Relaxed structures: RbGeSbBr6

One point defect at a time was put into RbGeSbBr6: Br vacancy; F interstitial. The perfect cell has 27 atoms. Its lattice was held, and the atoms relaxed.

A neutral Br vacancy in RbGeSbBr6 (P312), 27-atom cell, spin-polarized, relaxed in PBEsol:
26
Lattice="7.1691 0 7.5825 -3.5846 6.2087 7.5825 -3.5846 -6.2087 7.5825" pbc="T T T"
Br 0.954 2.021 5.194
Br 4.312 0.073 5.4
Br -2.478 -0.24 5.492
Br -2.144 3.909 6.064
Rb 0.39 -0.355 7.884
Br 1.858 -3.568 9.376
Br 3.558 0.482 9.423
Br -1.81 -2.515 9.529
Br -1.316 2.017 9.761
Sb -0.226 -4.077 11.027
Sb -3.575 1.917 11.15
Ge 3.609 -1.989 11.47
Sb 3.995 2.171 11.506
Ge -4.033 -2.309 11.683
Ge 0.137 4.085 11.693
Br 4.611 -3.989 12.767
Br 1.298 -2.053 12.773
Br -2.647 -0.394 12.798
Br -2.161 3.809 12.973
Br 1.353 2.631 13.376
Rb -0.173 0.135 15.104
Rb 3.277 -5.893 15.304
Br -4.507 0.028 17.168
Br 2.554 0.007 17.197
Br 2.445 3.822 17.255
Br -0.787 -2.035 17.782

A neutral F interstitial in RbGeSbBr6 (P312), 27-atom cell, spin-polarized, relaxed in PBEsol:
{"group": "R32", "cell": {"a": 12.417, "c": 22.748}, "sites": [["Br", "18f", 0.0569, 0.8601, 0.8887], ["Br", "18f", 0.0889, 0.8621, 0.2505], ["Br", "18f", 0.1051, 0.2111, 0.5713], ["F", "3a", 0, 0, 0], ["Ge", "9e", 0, 0.6858, 0.5], ["Rb", "9d", 0, 0.2162, 0], ["Sb", "3b", 0, 0, 0.5], ["Sb", "6c", 0, 0, 0.1922]]}

A neutral F interstitial in RbGeSbBr6 (P312), 27-atom cell, spin-polarized, relaxed in r2SCAN:
{"group": "R32", "cell": {"a": 12.541, "c": 22.876}, "sites": [["Br", "18f", 0.0547, 0.8519, 0.8894], ["Br", "18f", 0.0854, 0.8726, 0.2569], ["Br", "18f", 0.0883, 0.1989, 0.572], ["F", "3a", 0, 0, 0], ["Ge", "9e", 0, 0.6805, 0.5], ["Rb", "9d", 0, 0.2141, 0], ["Sb", "3b", 0, 0, 0.5], ["Sb", "6c", 0, 0, 0.1983]]}
